Relaxed structures: CoRu2Cu

In CoRu2Cu, every Cu atom was replaced by Fe, Ni, Ag or Au. Each began in the structure of CoRu2Cu, and the atoms and the lattice relaxed within its symmetry.

CoRu2Cu (P4/mmm), spin-polarized, relaxed in r2SCAN-L (VASP):
{"group": "P4/mmm", "cell": {"a": 2.602, "c": 7.432}, "sites": [["Co", "1a", 0, 0, 0], ["Cu", "1b", 0, 0, 0.5], ["Ru", "2h", 0.5, 0.5, 0.2386]]}

CoRu2Cu (P4/mmm), spin-polarized, relaxed in r2SCAN+rVV10 (VASP) (doubtful):
{"group": "P4/mmm", "cell": {"a": 2.605, "c": 7.317}, "sites": [["Co", "1a", 0, 0, 0], ["Cu", "1b", 0, 0, 0.5], ["Ru", "2h", 0.5, 0.5, 0.2399]]}

CoRu2Ni (P4/mmm), spin-polarized, relaxed in PBEsol (VASP) (doubtful):
{"group": "P4/mmm", "cell": {"a": 2.56, "c": 7.231}, "sites": [["Co", "1a", 0, 0, 0], ["Ni", "1b", 0, 0, 0.5], ["Ru", "2h", 0.5, 0.5, 0.2463]]}

CoRu2Au (P4/mmm), spin-polarized, relaxed in r2SCAN-L (VASP) (doubtful):
{"group": "P4/mmm", "cell": {"a": 2.712, "c": 7.643}, "sites": [["Au", "1b", 0, 0, 0.5], ["Co", "1a", 0, 0, 0], ["Ru", "2h", 0.5, 0.5, 0.2181]]}

CoRu2Au (P4/mmm), spin-polarized, relaxed in r2SCAN+rVV10 (VASP) (doubtful):
{"group": "P4/mmm", "cell": {"a": 2.737, "c": 7.597}, "sites": [["Au", "1b", 0, 0, 0.5], ["Co", "1a", 0, 0, 0], ["Ru", "2h", 0.5, 0.5, 0.2187]]}

CoRu2Ag (P4/mmm), held on the lattice of CoRu2Cu, spin-polarized, relaxed in PBEsol (VASP) (doubtful):
{"group": "P4/mmm", "cell": {"a": 2.57, "c": 7.346}, "sites": [["Ag", "1b", 0, 0, 0.5], ["Co", "1a", 0, 0, 0], ["Ru", "2h", 0.5, 0.5, 0.2234]]}
